Relaxed structures: RhCo4Ni

Biaxial strain was applied to RhCo4Ni in the (001) plane. Positive strain is tensile. Indices refer to the conventional cell of the ordered crystal (Cm). The atoms and the rest of the lattice relaxed, so that the only stress is the imposed one.

RhCo4Ni (Cm), +1% biaxial strain in the (001) plane, spin-polarized, relaxed in PBE (VASP):
{"group": "Cm", "cell": {"a": 9.371, "b": 2.596, "c": 5.956, "beta": 105.07}, "sites": [["Co", "2a", 0.1936, 0.5, 0.6335], ["Co", "2a", 0.3083, 0, 0.3723], ["Co", "2a", 0.3627, 0, 0.9633], ["Co", "2a", 0.4698, 0.5, 0.6903], ["Ni", "2a", 0.0226, 0, 0.3085], ["Rh", "2a", 0.1429, 0.5, 0.0321]]}

RhCo4Ni (Cm), +2% biaxial strain in the (001) plane, spin-polarized, relaxed in PBE (VASP):
{"group": "Cm", "cell": {"a": 9.464, "b": 2.622, "c": 5.901, "beta": 105.23}, "sites": [["Co", "2a", 0.1932, 0.5, 0.6317], ["Co", "2a", 0.3094, 0, 0.3737], ["Co", "2a", 0.362, 0, 0.9625], ["Co", "2a", 0.4703, 0.5, 0.6917], ["Ni", "2a", 0.0218, 0, 0.3071], ["Rh", "2a", 0.1432, 0.5, 0.0332]]}

RhCo4Ni (Cm), +3% biaxial strain in the (001) plane, spin-polarized, relaxed in PBE (VASP):
{"group": "Cm", "cell": {"a": 9.556, "b": 2.647, "c": 5.841, "beta": 105.38}, "sites": [["Co", "2a", 0.1925, 0.5, 0.6295], ["Co", "2a", 0.3106, 0, 0.3757], ["Co", "2a", 0.361, 0, 0.9612], ["Co", "2a", 0.4713, 0.5, 0.6935], ["Ni", "2a", 0.0207, 0, 0.3052], ["Rh", "2a", 0.1439, 0.5, 0.035]]}

RhCo4Ni (Cm), +3% biaxial strain in the (001) plane, other dimensions held, spin-polarized, relaxed in PBE (VASP):
{"group": "Cm", "cell": {"a": 9.556, "b": 2.647, "c": 6.02, "beta": 105.34}, "sites": [["Co", "2a", 0.1937, 0.5, 0.6333], ["Co", "2a", 0.3086, 0, 0.3732], ["Co", "2a", 0.3622, 0, 0.9625], ["Co", "2a", 0.47, 0.5, 0.6911], ["Ni", "2a", 0.0224, 0, 0.3075], ["Rh", "2a", 0.1431, 0.5, 0.0325]]}
